Computed properties of Li4MnPd5 (P4/mmm)

This crystal was built from Mg4MnPd5 (P4/mmm) by replacing Mg by Li.

Our DFT code relaxed the cell in r2SCAN, with our DFT code's soft PAW datasets, plane waves to 500 eV, Gaussian smearing of 0.1 eV. A copy was also relaxed with the hybrid HSE06 (our DFT code) and PBEsol (our DFT code).

Computing times, on virtual CPUs of a shared AMD EPYC server
Method | k-points | One run
r2SCAN (our DFT code) | 11×11×2 | 80 s on 1 CPU
PBEsol (our DFT code) | 11×11×2 | 48 s on 1 CPU
MS-B86bl (VASP) | 11×11×2 | not given
r2SCAN (our DFT code, second run) | 11×11×2 | 46 s on 1 CPU
HSE06 (our DFT code) | 10×10×2 | 83 s on 8 CPUs
PBEsol+DMFT (w2dynamics) | 12×12×2 | not given
One run is the wall time to compute the 10-atom cell from scratch, at fixed geometry with those k-points, plus any analysis of its bands, orbitals and charges, which differs between methods. DMFT's k-points and times are for primitive cells, which can have fewer atoms, and one run covers its bands and all the iterations of its loop.

The formation energy's elemental references include antiferromagnetic fcc Mn. HSE06 tends to make a metal's bands too wide and its moments too large, so a GGA is often nearer to measurement. The density of states is a broadened average over interpolated bands, and can be 20% or more from the value at the Fermi level itself. Bulk Li4MnPd5 was computed with parallel spins. At its relaxed geometry under PBEsol, the lower of two antiparallel starts ends about 120 meV per magnetic atom lower, so the moment, gap and stability given are not the ground state's.

{"space_group": "P4/mmm (No. 123)", "abc_angstrom": [2.992, 2.992, 14.976], "angles": [90, 90, 90], "sites": [["Li", "2g", 0, 0, 0.2091], ["Li", "2g", 0, 0, 0.4027], ["Mn", "1a", 0, 0, 0], ["Pd", "1d", 0.5, 0.5, 0.5], ["Pd", "2h", 0.5, 0.5, 0.1075], ["Pd", "2h", 0.5, 0.5, 0.3043]]}

At 0 K, PBEsol finds no imaginary vibration at the zone centre.

Formation energy (eV/atom): r2SCAN gives −0.432, HSE06 gives −0.578, PBEsol gives −0.324
Spin moment per atom (μB): r2SCAN gives 0.46, HSE06 gives 0.48, PBEsol gives 0.44
Volume per atom (Å³): r2SCAN gives 13.41, HSE06 gives 13.68, PBEsol gives 13.06
Bulk modulus (GPa): r2SCAN gives 90, PBEsol gives 95
Density of states at E_F (states/eV per atom): r2SCAN gives 0.25, HSE06 gives 0.18, PBEsol gives 0.33

It has no band gap in r2SCAN, and the states at the Fermi level are mainly Li s, Pd d and Pd s. It has none in HSE06 either. In Quantum ESPRESSO, PBEsol converged to another spin state. Dynamical mean-field theory (PBEsol+DMFT in w2dynamics; U = 6 eV and J = 0.76 eV on Mn d; U = 5.1 eV and J = 0.7 eV on Pd d) describes the paramagnet at 600 K. Such results depend on U and J. The paramagnet is a metal whose carriers scatter strongly off the large moments of Mn, so no mass enhancement is given. It has unscreened d moments of up to 4.0 μB.